Relaxed structures: EuTe

Films of EuTe with (001) faces were cut to different thicknesses. Each has the bulk's composition, and bare surfaces. The in-plane lattice was held at the bulk's, and all atoms relaxed.

The (001) surface of EuTe (Fm-3m), 9.6 Å film, spin-polarized, relaxed in PBEsol (VASP):
6
Lattice="4.5065 0 0 0 4.5065 0 0 0 19.3721" pbc="T T F"
Te 0 0 6.417
Eu 2.253 2.253 6.585
Eu 0 0 9.686
Te 2.253 2.253 9.686
Eu 2.253 2.253 12.787
Te 0 0 12.955

The (001) surface of EuTe (Fm-3m), 12.7 Å film, spin-polarized, relaxed in PBEsol (VASP):
8
Lattice="4.5065 0 0 0 4.5065 0 0 0 22.5582" pbc="T T F"
Te 0 0 6.393
Eu 2.253 2.253 6.61
Eu 0 0 9.639
Te 2.253 2.253 9.726
Te 0 0 12.832
Eu 2.253 2.253 12.919
Eu 0 0 15.948
Te 2.253 2.253 16.165

The (001) surface of EuTe (Fm-3m), 15.9 Å film, spin-polarized, relaxed in PBEsol (VASP):
10
Lattice="4.5065 0 0 0 4.5065 0 0 0 25.7442" pbc="T T F"
Te 0 0 6.402
Eu 2.253 2.253 6.596
Eu 0 0 9.663
Te 2.253 2.253 9.703
Te 0 0 12.872
Eu 2.253 2.253 12.872
Te 2.253 2.253 16.042
Eu 0 0 16.082
Eu 2.253 2.253 19.148
Te 0 0 19.342
